Relaxed structures: LaZn

In LaZn, every Zn atom was replaced by Mg or Hg. Each began in the structure of LaZn, and the atoms and the lattice relaxed within its symmetry.

LaZn (Pm-3m), relaxed in PBE+rVV10L (VASP):
{"group": "Pm-3m", "cell": {"a": 3.736}, "sites": [["La", "1a", 0, 0, 0], ["Zn", "1b", 0.5, 0.5, 0.5]]}

LaMg (Pm-3m), relaxed in LDA (CP2K):
{"group": "Pm-3m", "cell": {"a": 3.908}, "sites": [["La", "1a", 0, 0, 0], ["Mg", "1b", 0.5, 0.5, 0.5]]}

LaHg (Pm-3m), relaxed in PBE+rVV10L (VASP):
{"group": "Pm-3m", "cell": {"a": 3.887}, "sites": [["Hg", "1b", 0.5, 0.5, 0.5], ["La", "1a", 0, 0, 0]]}

LaHg (Pm-3m), relaxed in LDA (CP2K):
{"group": "Pm-3m", "cell": {"a": 3.814}, "sites": [["Hg", "1b", 0.5, 0.5, 0.5], ["La", "1a", 0, 0, 0]]}

LaHg (Pm-3m), held on the lattice of LaZn, relaxed in PBEsol (Quantum ESPRESSO):
{"group": "Pm-3m", "cell": {"a": 3.688}, "sites": [["Hg", "1b", 0.5, 0.5, 0.5], ["La", "1a", 0, 0, 0]]}

LaHg (Pm-3m), held on the lattice of LaZn, relaxed in LDA (CP2K):
{"group": "Pm-3m", "cell": {"a": 3.673}, "sites": [["Hg", "1b", 0.5, 0.5, 0.5], ["La", "1a", 0, 0, 0]]}
